Crystal record: Y2NiRuO6 (P21/c)

The starting structure is Materials Project mp-1207752.

Method
VASP relaxed the atoms and the lattice in PBE+U, with PBE PAW potentials (O, Ni_pv, Y_sv, Ru_pv), a 520 eV cutoff, Gaussian smearing of 0.05 eV, U = 6.2 eV on Ni d and 5×4×3 k-points along the computed cell's own vectors. r2SCAN was run once at that geometry, with no U, from the same starting spins. The spins are collinear and spin–orbit coupling is left out, so no moment has an orbital part. An atom's moment is the part within a sphere round it, so the atoms' moments needn't add up to the cell's. In a test, such moments on V to Ni lay typically 0.2 to 0.4 μB from measured ordered moments. In a test, a search of spin orders like the one below ended with antiparallel spins for three in four known antiferromagnets, and with parallel ones for seven in eight ferromagnets.

Computing times, on virtual CPUs of a shared Intel Xeon server
Method | k-points | Work | Runs | Total CPU time
PBE+U (VASP) | 5×4×3 | 1 cell of 20 atoms, relaxed | 9 | 5 h
r2SCAN (VASP) | 5×4×3 | 1 cell of 20 atoms, fixed geometry | 1 | 57 min
A total includes any relaxation, mostly from another method's geometry, and further runs for band edges, spin states, other properties or references, whose cells and meshes can differ.

In a metal, r2SCAN tends to overstate moments. The PBE+U formation energy is against the pure elements, each relaxed by the same method but with no U on Ni. It includes the fitted corrections of Wang et al. (2021) that the Materials Project uses: −0.687 eV for each O and −2.541 eV for each Ni. In a test on known compounds, such values lay typically 0.05 eV per atom from measured enthalpies, and over 0.18 in one case of ten. It doesn't show whether the crystal is stable against other compounds.

Structure
The crystal is monoclinic (P21/c). Its 20-atom cell in JSON:
{"lattice_angstrom": [[5.2938, 0.0, -0.0151], [0.0, 5.7239, 0.0], [-5.2775, 0.0, 7.6297]], "species": ["O", "O", "O", "O", "O", "O", "O", "O", "O", "O", "O", "O", "Ni", "Ni", "Y", "Y", "Y", "Y", "Ru", "Ru"], "fractional": [[0.8784, 0.4555, 0.2547], [0.1216, 0.5445, 0.7453], [0.1216, 0.9555, 0.2453], [0.8784, 0.0445, 0.7547], [0.7562, 0.8025, 0.4366], [0.2438, 0.1975, 0.5634], [0.2438, 0.3025, 0.0634], [0.7562, 0.6975, 0.9366], [0.6291, 0.3109, 0.4414], [0.3709, 0.6891, 0.5586], [0.3709, 0.8109, 0.0586], [0.6291, 0.1891, 0.9414], [0.5, 0.5, 0.0], [0.5, 0.0, 0.5], [0.7232, 0.0785, 0.249], [0.2768, 0.9215, 0.751], [0.2768, 0.5785, 0.251], [0.7232, 0.4215, 0.749], [0.0, 0.5, 0.5], [0.0, 0.0, 0.0]]}

Spin moments in μB, in the same order of atoms:
PBE+U: −0.06 −0.06 −0.06 −0.06 −0.04 −0.04 −0.04 −0.04 −0.04 −0.04 −0.04 −0.04 1.74 1.74 −0.02 −0.02 −0.02 −0.02 −1.34 −1.34
r2SCAN: −0.04 −0.04 −0.04 −0.04 0.00 0.00 0.00 0.00 −0.02 −0.02 −0.02 −0.02 1.58 1.58 −0.01 −0.01 −0.01 −0.01 −1.41 −1.41

Results
Property | Method and value
Net spin moment of the 20-atom cell | PBE+U gives 0.00 μB, r2SCAN gives 0.00 μB
Formation energy | PBE+U gives −2.683 eV/atom
Volume | PBE+U gives 11.54 Å³ per atom

In PBE+U the state given has antiparallel spins that cancel, and no gap or one of under 0.1 eV. Its spins started with sizes of 3 μB on Ni and 2 μB on Ru. The crystal was first relaxed from a start with parallel spins, and two other patterns of signs were then tried at that geometry. The lower lay 34 meV per atom of Ni or Ru below the first state, so it was relaxed in its turn and is the one given. The first had parallel spins, with a net moment of 8.00 μB for this cell. An order that wasn't tried may lie lower. The relaxation kept the symmetry of the atoms and their starting spins. Any distortions of under 0.02 Å were then averaged out.